Relaxed structures: RuAl

The amount of Sb in RuAl was varied, by putting it in place of one Al atom in cells of 32, 16 and 8 atoms. In each cell the atoms and the lattice relaxed.

RuAl (Pm-3m), relaxed in optB88-vdW (Quantum ESPRESSO):
{"group": "Pm-3m", "cell": {"a": 3.011}, "sites": [["Al", "1b", 0.5, 0.5, 0.5], ["Ru", "1a", 0, 0, 0]]}

RuAl (Pm-3m), relaxed in HSE12s (our DFT code):
{"group": "Pm-3m", "cell": {"a": 2.963}, "sites": [["Al", "1b", 0.5, 0.5, 0.5], ["Ru", "1a", 0, 0, 0]]}

Sb substituting for Al in RuAl (Pm-3m), 6.25% Sb, relaxed in r2SCAN (our DFT code):
{"group": "Fm-3m", "cell": {"a": 11.987}, "sites": [["Al", "4b", 0, 0, 0.5], ["Al", "8c", 0.25, 0.25, 0.25], ["Al", "24d", 0, 0.25, 0.25], ["Al", "24e", 0, 0, 0.2549], ["Ru", "32f", 0.1255, 0.1255, 0.3745], ["Ru", "32f", 0.1258, 0.1258, 0.1258], ["Sb", "4a", 0, 0, 0]]}

Sb substituting for Al in RuAl (Pm-3m), 6.25% Sb, relaxed in PBEsol (our DFT code):
{"group": "Fm-3m", "cell": {"a": 11.961}, "sites": [["Al", "4b", 0, 0, 0.5], ["Al", "8c", 0.25, 0.25, 0.25], ["Al", "24d", 0, 0.25, 0.25], ["Al", "24e", 0, 0, 0.2547], ["Ru", "32f", 0.1255, 0.1255, 0.3745], ["Ru", "32f", 0.1259, 0.1259, 0.1259], ["Sb", "4a", 0, 0, 0]]}

Sb substituting for Al in RuAl (Pm-3m), 6.25% Sb, relaxed in optB88-vdW (Quantum ESPRESSO):
{"group": "Fm-3m", "cell": {"a": 12.101}, "sites": [["Al", "4b", 0, 0, 0.5], ["Al", "8c", 0.25, 0.25, 0.25], ["Al", "24d", 0, 0.25, 0.25], ["Al", "24e", 0, 0, 0.2552], ["Ru", "32f", 0.1255, 0.1255, 0.3745], ["Ru", "32f", 0.1258, 0.1258, 0.1258], ["Sb", "4a", 0, 0, 0]]}

Sb substituting for Al in RuAl (Pm-3m), 6.25% Sb, relaxed in r2SCAN+SOC (our DFT code):
{"group": "Fm-3m", "cell": {"a": 11.988}, "sites": [["Al", "4b", 0, 0, 0.5], ["Al", "8c", 0.25, 0.25, 0.25], ["Al", "24d", 0, 0.25, 0.25], ["Al", "24e", 0, 0, 0.2549], ["Ru", "32f", 0.1255, 0.1255, 0.3745], ["Ru", "32f", 0.1258, 0.1258, 0.1258], ["Sb", "4a", 0, 0, 0]]}

Sb substituting for Al in RuAl (Pm-3m), 6.25% Sb, relaxed in HSE06 (our DFT code):
{"group": "Fm-3m", "cell": {"a": 11.944}, "sites": [["Al", "4b", 0, 0, 0.5], ["Al", "8c", 0.25, 0.25, 0.25], ["Al", "24d", 0, 0.25, 0.25], ["Al", "24e", 0, 0, 0.255], ["Ru", "32f", 0.1255, 0.1255, 0.3745], ["Ru", "32f", 0.1256, 0.1256, 0.1256], ["Sb", "4a", 0, 0, 0]]}

Sb substituting for Al in RuAl (Pm-3m), 6.25% Sb, relaxed in HSE12s (our DFT code):
{"group": "Fm-3m", "cell": {"a": 11.908}, "sites": [["Al", "4b", 0, 0, 0.5], ["Al", "8c", 0.25, 0.25, 0.25], ["Al", "24d", 0, 0.25, 0.25], ["Al", "24e", 0, 0, 0.255], ["Ru", "32f", 0.1254, 0.1254, 0.3746], ["Ru", "32f", 0.1256, 0.1256, 0.1256], ["Sb", "4a", 0, 0, 0]]}

Sb substituting for Al in RuAl (Pm-3m), 12.5% Sb, relaxed in r2SCAN (our DFT code):
{"group": "Pm-3m", "cell": {"a": 6.019}, "sites": [["Al", "1b", 0.5, 0.5, 0.5], ["Al", "3c", 0, 0.5, 0.5], ["Al", "3d", 0, 0, 0.5], ["Ru", "8g", 0.2521, 0.2521, 0.2521], ["Sb", "1a", 0, 0, 0]]}

Sb substituting for Al in RuAl (Pm-3m), 12.5% Sb, relaxed in PBEsol (our DFT code):
{"group": "Pm-3m", "cell": {"a": 6.006}, "sites": [["Al", "1b", 0.5, 0.5, 0.5], ["Al", "3c", 0, 0.5, 0.5], ["Al", "3d", 0, 0, 0.5], ["Ru", "8g", 0.2522, 0.2522, 0.2522], ["Sb", "1a", 0, 0, 0]]}

Sb substituting for Al in RuAl (Pm-3m), 12.5% Sb, relaxed in optB88-vdW (Quantum ESPRESSO):
{"group": "Pm-3m", "cell": {"a": 6.076}, "sites": [["Al", "1b", 0.5, 0.5, 0.5], ["Al", "3c", 0, 0.5, 0.5], ["Al", "3d", 0, 0, 0.5], ["Ru", "8g", 0.2521, 0.2521, 0.2521], ["Sb", "1a", 0, 0, 0]]}

Sb substituting for Al in RuAl (Pm-3m), 12.5% Sb, relaxed in r2SCAN+SOC (our DFT code):
{"group": "Pm-3m", "cell": {"a": 6.019}, "sites": [["Al", "1b", 0.5, 0.5, 0.5], ["Al", "3c", 0, 0.5, 0.5], ["Al", "3d", 0, 0, 0.5], ["Ru", "8g", 0.2521, 0.2521, 0.2521], ["Sb", "1a", 0, 0, 0]]}

Sb substituting for Al in RuAl (Pm-3m), 12.5% Sb, relaxed in HSE06 (our DFT code):
{"group": "Pm-3m", "cell": {"a": 5.996}, "sites": [["Al", "1b", 0.5, 0.5, 0.5], ["Al", "3c", 0, 0.5, 0.5], ["Al", "3d", 0, 0, 0.5], ["Ru", "8g", 0.2517, 0.2517, 0.2517], ["Sb", "1a", 0, 0, 0]]}

Sb substituting for Al in RuAl (Pm-3m), 12.5% Sb, relaxed in HSE12s (our DFT code):
{"group": "Pm-3m", "cell": {"a": 5.976}, "sites": [["Al", "1b", 0.5, 0.5, 0.5], ["Al", "3c", 0, 0.5, 0.5], ["Al", "3d", 0, 0, 0.5], ["Ru", "8g", 0.2516, 0.2516, 0.2516], ["Sb", "1a", 0, 0, 0]]}

Sb substituting for Al in RuAl (Pm-3m), 25% Sb, relaxed in r2SCAN (our DFT code):
{"group": "Im-3m", "cell": {"a": 6.074}, "sites": [["Al", "6b", 0, 0, 0.5], ["Ru", "8c", 0.25, 0.25, 0.25], ["Sb", "2a", 0, 0, 0]]}

Sb substituting for Al in RuAl (Pm-3m), 25% Sb, relaxed in PBEsol (our DFT code):
{"group": "Im-3m", "cell": {"a": 6.06}, "sites": [["Al", "6b", 0, 0, 0.5], ["Ru", "8c", 0.25, 0.25, 0.25], ["Sb", "2a", 0, 0, 0]]}

Sb substituting for Al in RuAl (Pm-3m), 25% Sb, relaxed in optB88-vdW (Quantum ESPRESSO):
{"group": "Im-3m", "cell": {"a": 6.13}, "sites": [["Al", "6b", 0, 0, 0.5], ["Ru", "8c", 0.25, 0.25, 0.25], ["Sb", "2a", 0, 0, 0]]}

Sb substituting for Al in RuAl (Pm-3m), 25% Sb, relaxed in r2SCAN+SOC (our DFT code):
{"group": "Im-3m", "cell": {"a": 6.074}, "sites": [["Al", "6b", 0, 0, 0.5], ["Ru", "8c", 0.25, 0.25, 0.25], ["Sb", "2a", 0, 0, 0]]}

Sb substituting for Al in RuAl (Pm-3m), 25% Sb, relaxed in HSE06 (our DFT code):
{"group": "Im-3m", "cell": {"a": 6.047}, "sites": [["Al", "6b", 0, 0, 0.5], ["Ru", "8c", 0.25, 0.25, 0.25], ["Sb", "2a", 0, 0, 0]]}

Sb substituting for Al in RuAl (Pm-3m), 25% Sb, relaxed in HSE12s (our DFT code):
{"group": "Im-3m", "cell": {"a": 6.027}, "sites": [["Al", "6b", 0, 0, 0.5], ["Ru", "8c", 0.25, 0.25, 0.25], ["Sb", "2a", 0, 0, 0]]}
